Ca2Ni4AgSn3 (P-4m2)

This crystal was derived from Ca2Pd4AgSb3 (P-4m2) by replacing Pd by Ni, then replacing Sb by Sn.

How was it computed?
The geometry is from r2SCAN (our DFT code, 500 eV cutoff) under symmetry constraints. Values from the hybrid HSE06 (our DFT code), PBEsol (our DFT code) and the machine-learned potential PET-OMat-S follow a separate relaxation.

Computing times, on virtual CPUs of a shared AMD EPYC server
Method | k-points | One run
r2SCAN (our DFT code) | 8×8×3 | 80 s on 1 CPU
r2SCAN (VASP) | 8×8×3 | not given
PBEsol (our DFT code) | 8×8×3 | 51 s on 1 CPU
r2SCAN+rVV10 (our DFT code) | 8×8×3 | 48 s on 1 CPU
HSE06 (our DFT code) | 8×8×3 | 71 s on 8 CPUs
PET-OMat-S | n/a | under 1 s on 1 CPU
One run is the wall time to compute the 10-atom cell from scratch, at fixed geometry with those k-points, plus any analysis of its bands, orbitals and charges, which differs between methods.

A machine-learned potential finds that this structure, once disturbed, distorts and gains at least 8 meV per atom. The properties listed below are for a state with no moment on Ni. HSE06 tends to make a metal's bands too wide and its moments too large, so a GGA is often nearer to measurement. The density of states is a broadened average over interpolated bands, and can be 20% or more from the value at the Fermi level itself.

Where are the atoms?
The crystal is tetragonal (P-4m2). Its primitive cell in extended XYZ format, in Å:
10
Lattice="4.3661 0 0 0 4.3661 0 0 0 10.1282" pbc="T T T"
Ca 0 2.183 2.499
Ca 2.183 0 7.629
Ni 0 0 0
Ni 2.183 2.183 0
Ni 0 2.183 6.396
Ni 2.183 0 3.733
Ag 2.183 2.183 5.064
Sn 0 0 5.064
Sn 0 2.183 8.871
Sn 2.183 0 1.257

What does the calculation predict?
Method | Formation energy (eV/atom) | Volume per atom (Å³) | Density of states at E_F (states/eV per atom) | Highest phonon at Γ (cm⁻¹)
r2SCAN | −0.299 | 19.31 | 0.61 | n/a
HSE06 | −0.314 | 19.45 | 0.44 | n/a
PBEsol | −0.331 | 18.91 | 0.65 | 245
PET-OMat-S | −0.317 | 19.79 | n/a | 230

It has no band gap in r2SCAN. It has none in HSE06 either.

What is known of its stability?
At 0 K, PBEsol finds a vibration that is very soft or unstable.